Relaxed structures: Sn2Ge5Si

In Sn2Ge5Si, every Si atom was replaced by C or Pb. Each began in the structure of Sn2Ge5Si, and the atoms and the lattice relaxed within its symmetry.

Sn2Ge5Si (R3m), relaxed in PBEsol (our DFT code):
{"group": "R3m", "cell": {"a": 4.117, "c": 41.278}, "sites": [["Ge", "3a", 0, 0, 0.0062], ["Ge", "3a", 0, 0, 0.437], ["Ge", "3a", 0, 0, 0.4969], ["Ge", "3a", 0, 0, 0.6916], ["Ge", "3a", 0, 0, 0.7514], ["Si", "3a", 0, 0, 0.181], ["Sn", "3a", 0, 0, 0.2436], ["Sn", "3a", 0, 0, 0.9423]]}

Sn2Ge5Si (R3m), relaxed in optB88-vdW (VASP):
{"group": "R3m", "cell": {"a": 4.199, "c": 42.034}, "sites": [["Ge", "3a", 0, 0, 0.2486], ["Ge", "3a", 0, 0, 0.3086], ["Ge", "3a", 0, 0, 0.5028], ["Ge", "3a", 0, 0, 0.5629], ["Ge", "3a", 0, 0, 0.9942], ["Si", "3a", 0, 0, 0.8186], ["Sn", "3a", 0, 0, 0.0581], ["Sn", "3a", 0, 0, 0.7561]]}

Sn2Ge5Si (R3m), relaxed in r2SCAN (our DFT code):
{"group": "R3m", "cell": {"a": 4.13, "c": 41.281}, "sites": [["Ge", "3a", 0, 0, 0.2486], ["Ge", "3a", 0, 0, 0.3084], ["Ge", "3a", 0, 0, 0.5031], ["Ge", "3a", 0, 0, 0.5631], ["Ge", "3a", 0, 0, 0.9939], ["Si", "3a", 0, 0, 0.8189], ["Sn", "3a", 0, 0, 0.0578], ["Sn", "3a", 0, 0, 0.7562]]}

Sn2Ge5Si (R3m), relaxed in HSE06 (our DFT code):
{"group": "R3m", "cell": {"a": 4.142, "c": 41.098}, "sites": [["Ge", "3a", 0, 0, 0.0059], ["Ge", "3a", 0, 0, 0.4369], ["Ge", "3a", 0, 0, 0.4972], ["Ge", "3a", 0, 0, 0.6912], ["Ge", "3a", 0, 0, 0.7514], ["Si", "3a", 0, 0, 0.1814], ["Sn", "3a", 0, 0, 0.2443], ["Sn", "3a", 0, 0, 0.9417]]}

Sn2Ge5Si (R3m), relaxed in HSE03 (our DFT code):
{"group": "R3m", "cell": {"a": 4.146, "c": 41.238}, "sites": [["Ge", "3a", 0, 0, 0.2486], ["Ge", "3a", 0, 0, 0.3087], ["Ge", "3a", 0, 0, 0.5029], ["Ge", "3a", 0, 0, 0.5631], ["Ge", "3a", 0, 0, 0.994], ["Si", "3a", 0, 0, 0.8187], ["Sn", "3a", 0, 0, 0.0581], ["Sn", "3a", 0, 0, 0.7559]]}

Sn2Ge5C (R3m), relaxed in PBEsol (our DFT code):
{"group": "R3m", "cell": {"a": 3.514, "c": 48.156}, "sites": [["C", "3a", 0, 0, 0.1737], ["Ge", "3a", 0, 0, 0.0087], ["Ge", "3a", 0, 0, 0.4439], ["Ge", "3a", 0, 0, 0.4958], ["Ge", "3a", 0, 0, 0.7022], ["Ge", "3a", 0, 0, 0.7524], ["Sn", "3a", 0, 0, 0.2212], ["Sn", "3a", 0, 0, 0.952]]}

Sn2Ge5C (R3m), relaxed in r2SCAN (our DFT code):
{"group": "R3m", "cell": {"a": 3.556, "c": 48.908}, "sites": [["C", "3a", 0, 0, 0.1717], ["Ge", "3a", 0, 0, 0.0116], ["Ge", "3a", 0, 0, 0.4427], ["Ge", "3a", 0, 0, 0.4936], ["Ge", "3a", 0, 0, 0.7033], ["Ge", "3a", 0, 0, 0.7527], ["Sn", "3a", 0, 0, 0.2183], ["Sn", "3a", 0, 0, 0.9561]]}

Sn2Ge5C (R3m), relaxed in HSE06 (our DFT code):
{"group": "R3m", "cell": {"a": 3.549, "c": 47.901}, "sites": [["C", "3a", 0, 0, 0.8263], ["Ge", "3a", 0, 0, 0.2476], ["Ge", "3a", 0, 0, 0.2983], ["Ge", "3a", 0, 0, 0.5044], ["Ge", "3a", 0, 0, 0.5564], ["Ge", "3a", 0, 0, 0.9905], ["Sn", "3a", 0, 0, 0.0478], ["Sn", "3a", 0, 0, 0.7786]]}

Sn2Ge5C (R3m), relaxed in HSE03 (our DFT code):
{"group": "R3m", "cell": {"a": 3.555, "c": 47.951}, "sites": [["C", "3a", 0, 0, 0.1738], ["Ge", "3a", 0, 0, 0.0094], ["Ge", "3a", 0, 0, 0.4436], ["Ge", "3a", 0, 0, 0.4956], ["Ge", "3a", 0, 0, 0.7016], ["Ge", "3a", 0, 0, 0.7524], ["Sn", "3a", 0, 0, 0.2214], ["Sn", "3a", 0, 0, 0.9521]]}

Sn2Ge5Pb (R3m), relaxed in optB88-vdW (VASP):
{"group": "R3m", "cell": {"a": 4.359, "c": 43.289}, "sites": [["Ge", "3a", 0, 0, 0.0072], ["Ge", "3a", 0, 0, 0.4334], ["Ge", "3a", 0, 0, 0.4914], ["Ge", "3a", 0, 0, 0.6911], ["Ge", "3a", 0, 0, 0.7494], ["Pb", "3a", 0, 0, 0.1825], ["Sn", "3a", 0, 0, 0.2503], ["Sn", "3a", 0, 0, 0.9448]]}

Sn2Ge5Pb (R3m), relaxed in r2SCAN (our DFT code):
{"group": "R3m", "cell": {"a": 4.286, "c": 42.5}, "sites": [["Ge", "3a", 0, 0, 0.0073], ["Ge", "3a", 0, 0, 0.4335], ["Ge", "3a", 0, 0, 0.4914], ["Ge", "3a", 0, 0, 0.6913], ["Ge", "3a", 0, 0, 0.7495], ["Pb", "3a", 0, 0, 0.182], ["Sn", "3a", 0, 0, 0.2501], ["Sn", "3a", 0, 0, 0.9449]]}

Sn2Ge5Pb (R3m), relaxed in HSE06 (our DFT code):
{"group": "R3m", "cell": {"a": 4.291, "c": 42.319}, "sites": [["Ge", "3a", 0, 0, 0.2503], ["Ge", "3a", 0, 0, 0.309], ["Ge", "3a", 0, 0, 0.5081], ["Ge", "3a", 0, 0, 0.5664], ["Ge", "3a", 0, 0, 0.9929], ["Pb", "3a", 0, 0, 0.8179], ["Sn", "3a", 0, 0, 0.0556], ["Sn", "3a", 0, 0, 0.7498]]}

Sn2Ge5Pb (R3m), relaxed in HSE03 (our DFT code):
{"group": "R3m", "cell": {"a": 4.297, "c": 42.472}, "sites": [["Ge", "3a", 0, 0, 0.2504], ["Ge", "3a", 0, 0, 0.3089], ["Ge", "3a", 0, 0, 0.5082], ["Ge", "3a", 0, 0, 0.5664], ["Ge", "3a", 0, 0, 0.9929], ["Pb", "3a", 0, 0, 0.8179], ["Sn", "3a", 0, 0, 0.0555], ["Sn", "3a", 0, 0, 0.7499]]}
